Relaxed structures from a DFT study of Ca on Si's site in Si2ON2 (Cmc21)

They can include metastable forms and reference structures, such as a clean host or a free molecule. Learned potentials proposed many of the starting structures, and made any amorphous part.

A periodic cell (CaN32O16Si31, charge -2), relaxed in r2SCAN:
80
Lattice="8.8846 -5.5009 0 -8.8846 -5.5009 0 0 -5.5009 -9.712" pbc="T T T"
Si -3.063 -12.875 -9.699
O 4.557 -12.346 -9.664
Si -1.569 -10.187 -9.682
Si -2.798 -7.372 -9.707
O -4.601 -12.402 -9.552
Si 7.071 -10.021 -9.589
O 0.023 -9.943 -9.433
O -0.568 -14.751 -9.027
N 1.982 -11.766 -8.979
N 2.585 -9.047 -8.989
N 5.859 -8.938 -8.959
N 1.68 -6.455 -8.964
N -2.026 -11.69 -8.939
N 6.97 -11.633 -8.918
N -5.88 -8.872 -8.923
N -2.473 -8.903 -8.929
Si 1.599 -11.914 -7.31
Si -1.55 -11.85 -7.291
Si -5.85 -9.116 -7.304
Si 2.821 -9.119 -7.286
Si 1.539 -6.369 -7.333
Si -2.803 -9.07 -7.238
Si 5.872 -9.048 -7.241
Si -1.567 -6.265 -7.25
O 0.012 -12.229 -7.09
O -0.028 -6.551 -6.856
O -4.318 -9.458 -6.81
O 4.354 -9.402 -6.808
N -6.855 -10.361 -6.591
N 1.901 -10.38 -6.566
N 2.544 -13.129 -6.547
N -2.512 -13.047 -6.52
N -1.827 -10.308 -6.527
N 6.847 -10.28 -6.51
N 2.451 -7.609 -6.548
N -2.473 -7.542 -6.508
Si 1.625 -10.236 -4.866
Si -6.007 -7.511 -4.891
Si 2.896 -7.464 -4.908
Si -1.565 -4.651 -4.868
Si 1.605 -4.744 -4.926
Si -1.502 -10.151 -4.841
Si -2.858 -7.409 -4.84
Si 6.044 -7.382 -4.837
O 0.028 -4.397 -4.691
O 0.065 -9.842 -4.572
O -4.44 -7.156 -4.589
O 4.462 -7.074 -4.632
N 1.89 -11.814 -4.222
N 2.614 -8.987 -4.195
N -1.936 -11.633 -4.068
N -6.367 -9.022 -4.136
N -2.423 -8.902 -4.08
N 6.488 -8.872 -4.083
N 1.947 -6.249 -4.128
N -1.977 -6.141 -4.076
Si 2.963 -9.139 -2.506
Si -7.25 -6.38 -2.513
Si 2.859 -3.657 -2.457
Si -2.87 -9.068 -2.42
Si 1.584 -6.417 -2.447
Si -1.583 -6.337 -2.405
Si 7.364 -6.27 -2.388
Si -2.763 -3.535 -2.415
O -4.436 -9.458 -2.252
O 0.04 -12.109 -2.216
O 4.557 -9.316 -2.224
O -0.012 -6.721 -2.219
N 2.121 -10.424 -1.989
N -6.432 -7.679 -1.719
N 2.51 -7.65 -1.687
N 1.948 -4.905 -1.691
N -1.893 -4.813 -1.653
N -1.954 -10.281 -1.609
N 6.522 -7.56 -1.642
N -2.565 -7.545 -1.649
Ca 1.246 -9.91 -0.079
Si 3.034 -7.436 -0.018
Si 1.611 -4.757 -0.004
Si 2.741 -1.952 -0.019

A periodic cell (CaN32O16Si31, atomic moments summing to 1.4 μB), relaxed in r2SCAN:
80
Lattice="8.8846 -5.5009 0 -8.8846 -5.5009 0 0 -5.5009 -9.712" pbc="T T T"
Si -2.911 -12.952 -9.67
Si -1.551 -10.23 -9.676
Si -2.825 -7.499 -9.692
O 4.518 -12.531 -9.564
O -4.446 -12.451 -9.51
Si 7.181 -10.234 -9.522
O 0.019 -9.867 -9.448
N 2.49 -14.319 -8.985
N 1.963 -11.679 -8.997
N 2.542 -8.922 -8.987
N 1.794 -6.372 -8.997
O -0.294 -15.328 -8.943
N -1.897 -11.76 -8.933
N -2.51 -9.013 -8.933
N 6.106 -8.996 -8.929
N -2.007 -6.279 -8.873
Si -6.018 -9.082 -7.355
Si -1.545 -11.882 -7.25
Si 1.597 -11.826 -7.303
Si -2.873 -9.138 -7.25
Si 2.836 -9.037 -7.282
Si 1.503 -6.288 -7.313
Si 5.938 -9.105 -7.221
Si -1.599 -6.369 -7.227
O -4.451 -9.454 -7.056
O 0.033 -12.185 -7.047
O 4.374 -9.373 -6.898
O -0.033 -6.663 -6.94
N 2.547 -13.053 -6.566
N -6.948 -10.298 -6.576
N 1.906 -10.296 -6.569
N 2.47 -7.527 -6.552
N -2.466 -13.112 -6.489
N -1.935 -10.373 -6.492
N 6.841 -10.374 -6.479
N -2.488 -7.643 -6.477
Si 1.604 -10.174 -4.875
Si -5.981 -7.433 -4.89
Si 2.899 -7.4 -4.903
Si 1.585 -4.662 -4.906
Si -1.538 -10.202 -4.823
Si -2.844 -7.469 -4.812
Si 6.047 -7.432 -4.816
Si -1.57 -4.7 -4.845
O 0.032 -9.848 -4.58
O -4.413 -7.132 -4.575
O 4.471 -7.08 -4.621
O 0.008 -4.37 -4.638
N 1.966 -11.698 -4.155
N 2.567 -8.924 -4.16
N -6.359 -8.943 -4.137
N 6.426 -8.948 -4.072
N -1.914 -6.217 -4.066
N 1.969 -6.167 -4.134
N -1.919 -11.696 -4.042
N -2.447 -8.965 -4.041
Si 2.977 -9.085 -2.488
Si 1.637 -6.294 -2.473
Si 2.914 -3.57 -2.467
Si -2.825 -9.134 -2.373
Si -1.545 -6.365 -2.404
Si 7.384 -6.351 -2.372
Si -7.257 -6.313 -2.449
Si -2.784 -3.6 -2.404
O 0.067 -12.192 -2.21
O -4.409 -9.443 -2.176
O 4.525 -9.389 -2.156
O 0.059 -6.725 -2.156
N 1.955 -10.265 -1.862
N -6.306 -7.556 -1.728
N 2.546 -7.553 -1.717
N 1.952 -4.792 -1.702
N -1.867 -10.339 -1.573
N -2.416 -7.628 -1.61
N 6.492 -7.618 -1.632
N -1.894 -4.867 -1.645
Ca 0.517 -8.74 -0.8
Si 2.902 -1.9 -0.052
Si 2.972 -7.383 -0.027
Si 1.592 -4.656 -0.023

A periodic cell (CaN32O16Si31, charge +2), relaxed in r2SCAN:
80
Lattice="8.8846 -5.5009 0 -8.8846 -5.5009 0 0 -5.5009 -9.712" pbc="T T T"
Si -3.067 -12.921 -9.685
Si 1.617 -10.302 -9.68
Si -1.569 -10.216 -9.705
Si 7.252 -10.187 -9.71
Ca -0.085 -13.176 -9.621
O -0.114 -15.273 -9.51
O 4.537 -12.647 -9.52
Si 2.695 -7.498 -9.451
O -4.609 -12.537 -9.395
O 0.029 -10.122 -9.406
N -6.216 -9.119 -9.167
N 1.971 -11.882 -8.956
N -2.037 -11.717 -8.952
N -2.396 -8.938 -8.956
N -2.592 -14.411 -8.945
N 6.925 -11.685 -8.947
N 2.544 -9.138 -8.872
Si 1.674 -6.553 -7.43
O -0.038 -12.283 -7.259
Si 1.58 -11.963 -7.25
Si -1.646 -11.851 -7.261
Si -5.967 -9.236 -7.322
Si -2.791 -9.073 -7.291
Si 6.01 -9.13 -7.258
Si -1.497 -6.345 -7.315
Si 2.906 -9.262 -7.195
O 0.074 -6.738 -7.21
O -4.379 -9.405 -7.147
O 4.476 -9.562 -6.94
N -6.828 -10.511 -6.623
N 7.016 -10.338 -6.553
N -2.539 -13.095 -6.509
N 1.96 -10.504 -6.45
N -1.91 -10.337 -6.513
N -6.448 -7.749 -6.528
N 2.509 -7.75 -6.484
N -2.419 -7.584 -6.527
Si -2.853 -7.437 -4.876
Si 1.621 -4.763 -4.929
Si -1.523 -4.699 -4.884
Si 1.581 -10.273 -4.78
Si -1.566 -10.181 -4.828
Si -6.014 -7.505 -4.825
Si 2.884 -7.508 -4.848
Si 6.026 -7.448 -4.828
O -4.443 -7.139 -4.689
O 0.06 -4.416 -4.687
O 0.02 -9.899 -4.577
O 4.445 -7.176 -4.542
N -1.934 -11.696 -4.094
N -6.407 -8.998 -4.069
N 2.515 -9.017 -4.058
N 6.467 -8.953 -4.108
N -2.503 -8.937 -4.083
N 1.942 -6.258 -4.129
N -1.936 -6.197 -4.102
N 2.009 -11.738 -3.953
Si 1.568 -6.342 -2.478
Si -2.936 -9.064 -2.417
Si 3.013 -9.029 -2.449
Si -1.603 -6.343 -2.439
Si 7.311 -6.26 -2.416
Si -2.742 -3.568 -2.439
Si 2.784 -3.571 -2.36
Si -7.284 -6.329 -2.267
O 4.555 -9.333 -2.157
O 0.018 -11.82 -2.106
O -4.516 -9.257 -2.14
O -0.007 -6.732 -2.132
N -2.11 -10.33 -1.653
N 2.491 -7.581 -1.698
N 6.529 -7.591 -1.672
N -1.88 -4.834 -1.671
N -2.516 -7.559 -1.619
N 1.938 -4.888 -1.648
N -6.58 -7.633 -1.456
N 2.261 -10.286 -1.428
Si 3.016 -7.454 -0.091
N -6.59 -4.706 -0.12
Si -2.754 -1.945 -0.017

A periodic cell (CaN32O16Si31, charge +4), relaxed in r2SCAN:
80
Lattice="8.8846 -5.5009 0 -8.8846 -5.5009 0 0 -5.5009 -9.712" pbc="T T T"
O 0.061 -15.923 -9.68
Si 2.788 -12.903 -9.697
Si 1.566 -10.094 -9.678
Ca 0.13 -7.201 -9.701
N -6.424 -10.158 -9.56
O -4.276 -12.627 -9.535
O -0.018 -9.682 -9.536
O 4.345 -12.695 -9.413
N -2.368 -14.481 -8.999
N 6.843 -11.753 -8.991
N -1.801 -11.73 -8.987
N -2.536 -8.98 -8.989
N 1.9 -11.634 -8.944
N -6.509 -11.318 -8.885
N -6.383 -9.039 -8.891
N 2.369 -8.695 -8.943
Si 6.03 -9.092 -7.355
Si -1.538 -11.863 -7.289
Si 1.556 -11.719 -7.25
Si -2.834 -9.104 -7.297
Si 2.861 -8.932 -7.28
O 0.078 -6.574 -7.348
Si -1.598 -6.315 -7.328
O 4.42 -9.337 -7.178
Si 1.637 -6.083 -7.234
Si -5.974 -8.994 -7.148
O -4.429 -9.385 -7.013
O 0.035 -12.154 -6.946
N -2.515 -13.091 -6.574
N 2.585 -12.932 -6.553
N -1.921 -10.347 -6.571
N 6.915 -10.34 -6.55
N 1.913 -10.176 -6.541
N -2.403 -7.605 -6.549
N 2.526 -7.381 -6.548
N -6.985 -10.127 -6.391
Si -1.578 -10.205 -4.899
Si 1.53 -10.04 -4.865
Si -2.778 -7.457 -4.883
Si 5.978 -7.449 -4.912
Si -5.898 -7.211 -4.918
Si 2.856 -7.213 -4.889
Si -1.647 -4.678 -4.875
Si 1.446 -4.483 -4.747
O -0.027 -9.834 -4.58
O -4.354 -7.106 -4.605
O 4.425 -7.059 -4.543
O -0.112 -4.219 -4.545
N -1.953 -11.731 -4.183
N -2.5 -8.975 -4.155
N 2.021 -11.522 -4.124
N 6.263 -8.974 -4.134
N 2.434 -8.754 -4.144
N -1.875 -6.211 -4.135
N 1.986 -5.97 -4.054
N -6.685 -8.562 -3.902
Si -7.455 -7.056 -2.931
Si 3.091 -8.731 -2.622
Si -2.814 -9.102 -2.486
Si 7.206 -6.376 -2.523
Si -1.544 -6.347 -2.463
Si -2.872 -3.636 -2.453
Si 1.559 -6.225 -2.409
O -0.064 -1.387 -2.359
O -4.419 -9.357 -2.272
Si 2.927 -3.533 -2.325
O 4.393 -9.482 -2.17
O 0.031 -6.587 -2.158
N -1.98 -10.395 -1.747
N -2.399 -7.624 -1.721
N 6.324 -7.615 -1.686
N 2.476 -7.527 -1.665
N -1.964 -4.856 -1.693
N -6.434 -7.489 -1.616
N 1.983 -4.756 -1.615
Si 7.378 -4.748 -0.083
Si -2.692 -7.482 -0.047
Si -5.83 -7.289 -0.025
Si -1.589 -4.708 -0.024
Si -2.978 -1.976 -0.009

A periodic cell (CaN32O16Si31, charge -1, atomic moments summing to 0.7 μB), relaxed in r2SCAN:
80
Lattice="8.8846 -5.5009 0 -8.8846 -5.5009 0 0 -5.5009 -9.712" pbc="T T T"
Si -2.932 -12.946 -9.673
Si -1.557 -10.223 -9.676
Si -2.841 -7.491 -9.692
O 4.523 -12.473 -9.58
O -4.465 -12.446 -9.517
Si 7.175 -10.236 -9.519
O 0.015 -9.865 -9.453
N 2.587 -14.338 -8.989
N 1.976 -11.663 -9
N 2.539 -8.911 -8.995
N 1.74 -6.417 -8.992
O -0.319 -15.334 -8.894
N -1.913 -11.754 -8.934
N -2.517 -9.007 -8.928
N 6.096 -8.993 -8.932
N -1.997 -6.286 -8.87
Si -6.004 -9.052 -7.385
Si -1.539 -11.88 -7.256
Si 1.613 -11.827 -7.311
Si 2.828 -9.031 -7.288
Si 1.5 -6.269 -7.316
Si -2.879 -9.135 -7.241
Si 5.935 -9.102 -7.222
Si -1.595 -6.365 -7.222
O 0.039 -12.182 -7.064
O -4.442 -9.442 -6.998
O 4.371 -9.362 -6.9
O -0.034 -6.637 -6.9
N 2.56 -13.041 -6.557
N -6.935 -10.282 -6.585
N 1.904 -10.291 -6.571
N 2.471 -7.517 -6.563
N -2.457 -13.111 -6.491
N -1.93 -10.373 -6.493
N 6.829 -10.374 -6.473
N -2.478 -7.642 -6.469
Si 1.614 -10.178 -4.868
Si -5.985 -7.436 -4.893
Si 2.899 -7.405 -4.909
Si 1.595 -4.666 -4.917
Si -1.532 -10.201 -4.823
Si -2.843 -7.469 -4.806
Si 6.049 -7.43 -4.818
Si -1.568 -4.699 -4.842
O 0.034 -9.844 -4.597
O -4.41 -7.137 -4.566
O 4.476 -7.07 -4.638
O 0.011 -4.372 -4.645
N 1.954 -11.717 -4.18
N 2.582 -8.923 -4.175
N -6.355 -8.95 -4.141
N 6.429 -8.944 -4.071
N -1.911 -6.215 -4.059
N 1.97 -6.17 -4.135
N -1.92 -11.693 -4.041
N -2.443 -8.967 -4.037
Si 2.936 -9.117 -2.481
Si -7.265 -6.284 -2.471
Si 1.646 -6.309 -2.466
Si 2.904 -3.568 -2.469
Si -2.828 -9.138 -2.37
Si -1.538 -6.371 -2.395
Si 7.388 -6.36 -2.37
Si -2.805 -3.604 -2.404
O 0.062 -12.223 -2.226
O -4.412 -9.446 -2.182
O 4.509 -9.399 -2.183
O 0.061 -6.736 -2.148
N 1.921 -10.278 -1.874
N -6.321 -7.553 -1.75
N 2.559 -7.556 -1.715
N 1.945 -4.793 -1.706
N -1.873 -10.347 -1.568
N -2.431 -7.626 -1.611
N 6.485 -7.623 -1.632
N -1.901 -4.868 -1.645
Ca 0.634 -8.801 -0.717
Si 2.872 -1.879 -0.074
Si 2.981 -7.41 -0.001
Si 1.597 -4.657 -0.023

A periodic cell (CaN32O16Si31, charge +1, atomic moments summing to 0.7 μB), relaxed in r2SCAN:
80
Lattice="8.8846 -5.5009 0 -8.8846 -5.5009 0 0 -5.5009 -9.712" pbc="T T T"
Si -3.027 -12.955 -9.685
Si -1.563 -10.239 -9.709
Si 1.611 -10.237 -9.676
Si 7.236 -10.249 -9.702
Ca 0.047 -13.326 -9.625
O -0.132 -15.398 -9.455
O 4.524 -12.634 -9.511
Si 2.719 -7.386 -9.454
O -4.552 -12.546 -9.362
O 0.021 -10.036 -9.406
N 2.556 -14.536 -9.116
N -2.596 -14.459 -8.951
N -1.962 -11.769 -8.97
N 1.976 -11.81 -8.959
N -2.447 -8.992 -8.96
N 6.901 -11.743 -8.939
N 2.528 -9.054 -8.881
Si -5.99 -9.19 -7.356
Si 1.672 -6.499 -7.425
Si -1.614 -11.882 -7.271
Si 1.599 -11.918 -7.257
Si 6.004 -9.156 -7.264
Si -2.821 -9.111 -7.288
Si -1.505 -6.381 -7.313
O -0.009 -12.288 -7.232
Si 2.893 -9.203 -7.211
O 0.073 -6.736 -7.194
O -4.404 -9.418 -7.109
O 4.458 -9.54 -6.948
N -6.851 -10.458 -6.613
N -2.511 -13.127 -6.519
N -1.923 -10.374 -6.521
N 1.944 -10.445 -6.467
N 6.986 -10.378 -6.546
N -6.417 -7.693 -6.531
N 2.513 -7.697 -6.48
N -2.416 -7.626 -6.521
Si -2.85 -7.464 -4.87
Si -1.527 -4.725 -4.882
Si 1.624 -4.725 -4.921
Si -1.573 -10.21 -4.836
Si 1.579 -10.236 -4.791
Si -6.014 -7.466 -4.827
Si 2.881 -7.477 -4.84
Si 6.029 -7.474 -4.839
O -4.43 -7.131 -4.671
O 0.049 -4.409 -4.687
O 0.004 -9.895 -4.589
O 4.455 -7.17 -4.563
N -1.933 -11.725 -4.101
N -6.419 -8.952 -4.061
N -2.516 -8.972 -4.085
N 2.494 -8.975 -4.061
N 6.45 -8.983 -4.113
N -1.913 -6.232 -4.099
N 1.958 -6.215 -4.114
N 2.005 -11.7 -3.98
Si 1.593 -6.309 -2.456
Si -2.936 -9.099 -2.416
Si 2.966 -9.038 -2.431
Si -1.585 -6.37 -2.43
Si 7.315 -6.309 -2.421
Si -2.775 -3.598 -2.442
Si -7.278 -6.253 -2.273
Si 2.783 -3.516 -2.348
O 4.529 -9.338 -2.179
O 0.015 -11.933 -2.148
O -4.518 -9.275 -2.141
O 0.015 -6.728 -2.111
N -2.102 -10.371 -1.658
N 6.509 -7.624 -1.671
N 2.528 -7.535 -1.695
N -1.901 -4.864 -1.673
N -2.495 -7.6 -1.625
N 1.918 -4.83 -1.648
N 2.151 -10.239 -1.5
N -6.528 -7.554 -1.465
Si 2.994 -7.457 -0.061
N -6.41 -4.777 -0.141
Si -2.79 -1.988 -0.017

A periodic cell (CaN32O16Si31, charge +1, atomic moments summing to 2.2 μB), relaxed in r2SCAN:
80
Lattice="8.8846 -5.5009 0 -8.8846 -5.5009 0 0 -5.5009 -9.712" pbc="T T T"
Si -2.873 -12.942 -9.682
Si -1.553 -10.232 -9.684
Si -2.854 -7.54 -9.703
Si 7.153 -10.322 -9.572
O 4.502 -12.553 -9.548
O -4.427 -12.53 -9.481
O 0.007 -9.848 -9.454
O -0.283 -15.453 -8.973
N 2.432 -14.3 -8.969
N 1.958 -11.657 -8.994
N 2.51 -8.892 -8.986
N 1.871 -6.263 -8.976
N -1.875 -11.766 -8.934
N -2.53 -9.039 -8.936
N 6.255 -8.989 -8.917
N -2.026 -6.32 -8.873
Si 1.605 -11.806 -7.297
Si -2.893 -9.156 -7.252
Si -6.036 -9.063 -7.34
Si 2.847 -9.028 -7.29
Si 1.518 -6.273 -7.282
Si -1.535 -11.878 -7.245
Si 5.984 -9.117 -7.202
Si -1.6 -6.406 -7.222
O -4.474 -9.462 -7.07
O 0.043 -12.175 -7.043
O 4.403 -9.379 -6.993
O -0.02 -6.705 -7.01
N 2.551 -13.034 -6.558
N -6.976 -10.275 -6.559
N 1.919 -10.277 -6.563
N 2.502 -7.509 -6.555
N -2.444 -13.122 -6.489
N -1.949 -10.381 -6.491
N 6.878 -10.395 -6.483
N -2.498 -7.662 -6.475
Si 1.597 -10.154 -4.873
Si -5.983 -7.411 -4.881
Si 2.914 -7.383 -4.893
Si 1.585 -4.641 -4.883
Si -1.542 -10.207 -4.825
Si -2.854 -7.477 -4.81
Si 6.056 -7.444 -4.818
Si -1.562 -4.713 -4.836
O 0.024 -9.829 -4.586
O -4.415 -7.113 -4.566
O 4.486 -7.076 -4.62
O 0.007 -4.367 -4.605
N 1.954 -11.679 -4.15
N 2.563 -8.907 -4.156
N -1.901 -11.712 -4.052
N 6.408 -8.969 -4.08
N -6.357 -8.921 -4.125
N -1.905 -6.234 -4.073
N 1.984 -6.15 -4.131
N -2.468 -8.981 -4.045
Si 2.964 -9.07 -2.484
Si -7.276 -6.296 -2.453
Si 1.645 -6.274 -2.473
Si 2.908 -3.549 -2.457
Si -2.836 -9.138 -2.382
Si -1.535 -6.367 -2.414
Si 7.377 -6.382 -2.387
Si -2.806 -3.621 -2.412
O 0.06 -12.196 -2.179
O 0.069 -6.71 -2.159
O -4.416 -9.413 -2.142
O 4.503 -9.406 -2.147
N 1.908 -10.235 -1.857
N -6.316 -7.526 -1.719
N 2.538 -7.541 -1.709
N 1.948 -4.773 -1.698
N -1.885 -10.364 -1.59
N -2.384 -7.645 -1.611
N 6.473 -7.636 -1.641
N -1.908 -4.88 -1.649
Ca 0.492 -8.676 -0.816
Si 2.905 -1.896 -0.055
Si 2.952 -7.372 -0.019
Si 1.577 -4.64 -0.024

A periodic cell (CaN32O16Si31, charge +3, atomic moments summing to 0.5 μB), relaxed in r2SCAN:
80
Lattice="8.8846 -5.5009 0 -8.8846 -5.5009 0 0 -5.5009 -9.712" pbc="T T T"
Si -3.008 -12.927 -9.687
Si 1.591 -10.294 -9.702
Si -1.572 -10.21 -9.708
Si 7.272 -10.208 -9.71
Ca -0.072 -13.216 -9.614
Si 2.825 -7.571 -9.597
O -0.09 -15.32 -9.476
O 4.52 -12.674 -9.501
O -4.562 -12.53 -9.374
O 0.025 -10.077 -9.409
N -6.228 -9.149 -9.158
N 1.97 -11.86 -8.969
N -2.003 -11.72 -8.953
N -2.413 -8.949 -8.952
N -2.56 -14.416 -8.948
N 6.898 -11.693 -8.948
N 2.511 -9.087 -8.884
O -0.021 -12.284 -7.253
Si -1.627 -11.852 -7.257
Si 1.586 -11.942 -7.259
Si -5.956 -9.213 -7.31
Si -2.793 -9.089 -7.286
Si 6.027 -9.124 -7.262
Si 1.613 -6.49 -7.271
Si -1.547 -6.35 -7.319
Si 2.909 -9.239 -7.203
O 0.045 -6.76 -7.246
O -4.382 -9.436 -7.128
O 4.474 -9.533 -6.983
N -6.861 -10.459 -6.595
N -2.523 -13.097 -6.51
N 1.955 -10.469 -6.468
N -1.898 -10.341 -6.511
N 7.008 -10.346 -6.546
N -6.421 -7.718 -6.54
N 2.524 -7.709 -6.499
N -2.43 -7.596 -6.521
Si -2.848 -7.444 -4.866
Si -1.537 -4.7 -4.874
Si 1.601 -4.73 -4.894
Si 1.579 -10.25 -4.792
Si -1.559 -10.185 -4.825
Si -5.996 -7.482 -4.835
Si 2.905 -7.479 -4.833
Si 6.039 -7.446 -4.828
O -4.432 -7.124 -4.672
O 0.044 -4.391 -4.666
O 0.023 -9.88 -4.571
O 4.458 -7.146 -4.548
N -1.912 -11.705 -4.093
N -6.389 -8.984 -4.084
N 2.525 -8.999 -4.072
N 6.443 -8.96 -4.108
N -2.504 -8.947 -4.083
N -1.922 -6.205 -4.102
N 1.935 -6.243 -4.128
N 2.008 -11.72 -3.977
Si 3.008 -9.037 -2.45
Si 1.559 -6.348 -2.474
Si -2.912 -9.08 -2.416
Si -1.601 -6.342 -2.438
Si 7.319 -6.28 -2.415
Si -2.757 -3.576 -2.438
Si 2.821 -3.603 -2.396
Si -7.285 -6.334 -2.302
O 0.028 -11.882 -2.093
O 4.541 -9.352 -2.148
O -4.492 -9.297 -2.129
O -0.007 -6.73 -2.115
N -2.068 -10.336 -1.657
N 2.48 -7.592 -1.697
N 6.509 -7.595 -1.673
N 1.942 -4.882 -1.66
N -1.888 -4.838 -1.671
N -2.509 -7.567 -1.624
N -6.516 -7.63 -1.528
N 2.257 -10.311 -1.418
Si 3.004 -7.461 -0.092
N -6.575 -4.739 -0.112
Si -2.772 -1.959 -0.018

A periodic cell (CaN32O16Si31, charge -1, atomic moments summing to 0.7 μB), relaxed in r2SCAN:
80
Lattice="8.8846 -5.5009 0 -8.8846 -5.5009 0 0 -5.5009 -9.712" pbc="T T T"
Si -3.057 -12.84 -9.687
Si -1.548 -10.175 -9.673
Si -2.798 -7.39 -9.708
O -4.611 -12.425 -9.545
Si 7.059 -10.033 -9.545
O 0.044 -9.945 -9.434
N 1.992 -11.782 -8.986
N 2.574 -9.05 -8.993
N -6.09 -8.948 -8.96
N 1.69 -6.402 -9.017
O -0.522 -14.875 -8.921
N -2.028 -11.666 -8.926
N 6.875 -11.619 -8.889
N -2.444 -8.897 -8.923
N 5.931 -8.887 -8.923
Si 1.527 -6.359 -7.358
Si 1.597 -11.929 -7.32
Si -1.555 -11.826 -7.275
Si -5.915 -9.152 -7.337
Si 2.826 -9.125 -7.295
Si -2.816 -9.064 -7.242
Si 5.892 -9.023 -7.205
Si -1.596 -6.265 -7.24
O 0.007 -12.21 -7.088
O -4.352 -9.456 -6.92
O -0.043 -6.583 -6.929
O 4.364 -9.393 -6.829
N -6.859 -10.393 -6.577
N 1.919 -10.397 -6.574
N -6.356 -7.652 -6.554
N 2.44 -7.614 -6.567
N -2.505 -13.023 -6.494
N -1.843 -10.291 -6.502
N 6.855 -10.271 -6.492
N -2.492 -7.541 -6.492
Si 1.636 -10.241 -4.888
Si -5.994 -7.543 -4.903
Si 2.91 -7.471 -4.927
Si 1.614 -4.775 -4.92
Si -1.547 -4.643 -4.858
Si -1.491 -10.126 -4.824
Si -2.858 -7.398 -4.826
Si 6.067 -7.353 -4.812
O 0.046 -4.419 -4.67
O 0.087 -9.83 -4.562
O -4.445 -7.162 -4.575
O 4.473 -7.074 -4.625
N 1.902 -11.823 -4.215
N 2.652 -9.016 -4.205
N -6.35 -9.051 -4.14
N -2.409 -8.883 -4.054
N 6.547 -8.839 -4.077
N 1.943 -6.285 -4.13
N -1.989 -6.122 -4.067
N -1.898 -11.611 -4.029
Si 3.081 -9.119 -2.537
Si 1.56 -6.458 -2.459
Si -7.169 -6.42 -2.513
Si 2.867 -3.71 -2.462
Si -2.871 -9.039 -2.397
Si -1.593 -6.321 -2.402
Si 7.416 -6.2 -2.352
Si -2.656 -3.48 -2.409
O -4.426 -9.465 -2.231
O 4.652 -9.119 -2.212
O -0.032 -6.746 -2.219
O 0.132 -11.817 -2.117
N 2.495 -10.562 -2.001
N -6.476 -7.753 -1.71
N 2.43 -7.733 -1.694
N 1.965 -4.96 -1.697
N -1.936 -10.227 -1.566
N -2.583 -7.512 -1.637
N 6.665 -7.532 -1.607
N -1.863 -4.795 -1.646
Ca 1.097 -9.915 -0.396
Si 2.97 -7.503 -0.031
O 4.521 -6.994 -0.008
Si 1.619 -4.779 -0.014
Si 2.741 -1.972 -0.027

A periodic cell (CaN32O16Si31, charge -1, atomic moments summing to 0.7 μB), relaxed in r2SCAN:
80
Lattice="8.8846 -5.5009 0 -8.8846 -5.5009 0 0 -5.5009 -9.712" pbc="T T T"
Si -3.074 -12.856 -9.67
O 4.513 -12.453 -9.696
Si 1.591 -10.277 -9.703
Si -1.578 -10.187 -9.655
Si -2.816 -7.395 -9.69
O -4.625 -12.431 -9.523
Si 7.036 -10.046 -9.542
O 0.013 -9.95 -9.408
N 1.97 -11.778 -8.962
N 2.544 -9.046 -8.969
N 1.679 -6.396 -8.994
O -0.565 -14.836 -8.938
N -2.046 -11.682 -8.908
N 6.888 -11.634 -8.878
N -6.056 -8.934 -8.934
N -2.481 -8.909 -8.904
N 5.896 -8.91 -8.909
Si 1.576 -11.928 -7.296
Si -1.573 -11.842 -7.258
Si -5.918 -9.144 -7.309
Si 2.801 -9.125 -7.272
Si 1.516 -6.357 -7.336
Si -2.834 -9.074 -7.218
Si 5.868 -9.038 -7.189
Si -1.606 -6.275 -7.221
O -0.011 -12.226 -7.069
O -4.365 -9.457 -6.86
O -0.053 -6.582 -6.904
O 4.339 -9.402 -6.808
N -6.879 -10.384 -6.561
N 1.891 -10.394 -6.552
N -2.527 -13.038 -6.477
N -1.857 -10.304 -6.489
N 6.835 -10.283 -6.477
N -6.371 -7.647 -6.53
N 2.427 -7.61 -6.546
N -2.503 -7.55 -6.477
Si 1.609 -10.241 -4.864
Si -6.01 -7.538 -4.879
Si 2.887 -7.468 -4.904
Si 1.591 -4.769 -4.902
Si -1.516 -10.139 -4.809
Si -2.874 -7.41 -4.81
Si 6.042 -7.369 -4.796
Si -1.571 -4.654 -4.84
O 0.022 -4.419 -4.656
O -4.459 -7.163 -4.559
O 4.451 -7.082 -4.603
O 0.06 -9.841 -4.536
N 1.885 -11.82 -4.193
N 2.62 -9.011 -4.183
N -6.376 -9.044 -4.119
N 6.512 -8.858 -4.059
N 1.927 -6.277 -4.108
N -1.926 -11.625 -4.019
N -2.435 -8.897 -4.04
N -2.001 -6.137 -4.05
Si 3.046 -9.117 -2.515
Si -7.21 -6.429 -2.493
Si -2.894 -9.055 -2.384
Si 1.544 -6.452 -2.436
Si -1.609 -6.336 -2.383
Si 2.845 -3.704 -2.441
Si -2.694 -3.502 -2.39
Si 7.383 -6.227 -2.342
O -4.45 -9.476 -2.216
O 4.616 -9.165 -2.186
O -0.045 -6.753 -2.198
O 0.091 -11.891 -2.117
N 2.398 -10.537 -1.994
N -6.48 -7.742 -1.688
N 2.426 -7.719 -1.668
N 1.936 -4.95 -1.675
N -1.964 -10.252 -1.56
N 6.623 -7.552 -1.593
N -2.597 -7.531 -1.619
N -1.89 -4.812 -1.627
Ca 1.106 -9.889 -0.318
Si 2.97 -7.485 -0.005
Si 2.725 -1.971 -0.004
